Relaxed structures: ScAsSe2Te

In ScAsSe2Te, one Te atom in 7 was replaced by P, I or Bi. All runs used one cell of 35 atoms, in which the atoms and the lattice relaxed.

P substituting for Te in ScAsSe2Te (R3m), 1 in 7, relaxed in PBE+D3(BJ) (VASP):
{"group": "R3", "cell": {"a": 10.148, "c": 27.735}, "sites": [["As", "3a", 0, 0, 0.3115], ["As", "9b", 0.0433, 0.2177, 0.9751], ["As", "9b", 0.1457, 0.7195, 0.3111], ["P", "3a", 0, 0, 0.9272], ["Sc", "3a", 0, 0, 0.106], ["Sc", "9b", 0.0459, 0.2376, 0.7727], ["Sc", "9b", 0.1422, 0.7126, 0.1058], ["Se", "3a", 0, 0, 0.4917], ["Se", "3a", 0, 0, 0.7138], ["Se", "9b", 0.048, 0.2384, 0.1581], ["Se", "9b", 0.048, 0.2374, 0.3807], ["Se", "9b", 0.1428, 0.715, 0.7141], ["Se", "9b", 0.1428, 0.7128, 0.4916], ["Te", "9b", 0.0533, 0.2424, 0.5863], ["Te", "9b", 0.1416, 0.7161, 0.9197]]}

I substituting for Te in ScAsSe2Te (R3m), 1 in 7, relaxed in PBE+D3(BJ) (VASP):
{"group": "R3", "cell": {"a": 10.284, "c": 27.731}, "sites": [["As", "3a", 0, 0, 0.3077], ["As", "9b", 0.0529, 0.2619, 0.9826], ["As", "9b", 0.1389, 0.7064, 0.3104], ["I", "3a", 0, 0, 0.9245], ["Sc", "3a", 0, 0, 0.1051], ["Sc", "9b", 0.0509, 0.2376, 0.7725], ["Sc", "9b", 0.1414, 0.7173, 0.1061], ["Se", "3a", 0, 0, 0.4884], ["Se", "3a", 0, 0, 0.7136], ["Se", "9b", 0.0426, 0.2391, 0.3794], ["Se", "9b", 0.0472, 0.2366, 0.1574], ["Se", "9b", 0.1423, 0.7134, 0.7136], ["Se", "9b", 0.1437, 0.7175, 0.4898], ["Te", "9b", 0.0431, 0.2377, 0.5873], ["Te", "9b", 0.1426, 0.7169, 0.9201]]}

Bi substituting for Te in ScAsSe2Te (R3m), 1 in 7, relaxed in PBE+D3(BJ) (VASP):
{"group": "R3", "cell": {"a": 10.228, "c": 27.859}, "sites": [["As", "3a", 0, 0, 0.4564], ["As", "9b", 0.0456, 0.2313, 0.1172], ["As", "9b", 0.1411, 0.7134, 0.4562], ["Bi", "3a", 0, 0, 0.0524], ["Sc", "3a", 0, 0, 0.2486], ["Sc", "9b", 0.0481, 0.2401, 0.915], ["Sc", "9b", 0.1449, 0.7165, 0.2489], ["Se", "3a", 0, 0, 0.6342], ["Se", "3a", 0, 0, 0.8568], ["Se", "9b", 0.0458, 0.237, 0.3007], ["Se", "9b", 0.0514, 0.2377, 0.5249], ["Se", "9b", 0.1425, 0.7142, 0.8574], ["Se", "9b", 0.1426, 0.714, 0.6333], ["Te", "9b", 0.0465, 0.2362, 0.7311], ["Te", "9b", 0.144, 0.7139, 0.0646]]}
